Monoclinic Hf6C3O2 from first principles

Hf6C3O2 was derived from Zr6C3O2 (C2/m) by replacing Zr by Hf.

The geometry is from r2SCAN (our DFT code, 500 eV cutoff) under symmetry constraints. Values from the hybrid HSE06 (our DFT code) and the machine-learned potential MACE-MPA-0 follow a separate relaxation.

Computing times, on virtual CPUs of a shared Intel Xeon server
Method | k-points | One run
r2SCAN (our DFT code) | 7×7×6 | 2.5 min on 4 CPUs
r2SCAN+rVV10 (our DFT code) | 7×7×6 | 3.2 min on 4 CPUs
SCAN+rVV10 (VASP) | 7×7×6 | not given
HSE06 (our DFT code) | 7×7×6 | 2.2 min on 16 CPUs
HSE12s (our DFT code) | 7×7×6 | 2.3 min on 16 CPUs
MACE-MPA-0 | n/a | 1 s on 1 CPU
One run is the wall time to compute the 11-atom cell from scratch, at fixed geometry with those k-points, plus any analysis of its bands, orbitals and charges, which differs between methods.

The formation energy's elemental references include diamond-cubic C. HSE06 tends to make a metal's bands too wide and its moments too large, so a GGA is often nearer to measurement. The density of states is a broadened average over interpolated bands, and can be 20% or more from the value at the Fermi level itself.

The crystal is monoclinic, C2/m (No. 12), with a = 5.635 Å, b = 9.760 Å, c = 5.595 Å, β = 109.7°. Its sites are C 2a (0, 0, 0), 4g (0, 0.332, 0); O 4h (0, 0.165, 1/2); Hf 4i (0.748, 0, 0.234), 8j (0.245, 0.169, 0.239).

Property | r2SCAN | HSE06 | MACE-MPA-0
Formation energy (eV/atom) | −1.665 | −1.574 | −1.585
Volume per atom (Å³) | 13.17 | 13.18 | 13.19
Bulk modulus (GPa) | 209 | n/a | 206
Density of states within 0.4 eV of E_F (states/eV per atom) | 0.27 | 0.23 | n/a
Shear modulus (GPa) | 126 | n/a | 108
Debye temperature from elasticity (K) | 436 | n/a | 405

It has no band gap in r2SCAN, and the states at the Fermi level are mainly Hf d. It has none in HSE06 or HSE12s either.

At 0 K, MACE-MPA-0 finds no imaginary vibration at the zone centre.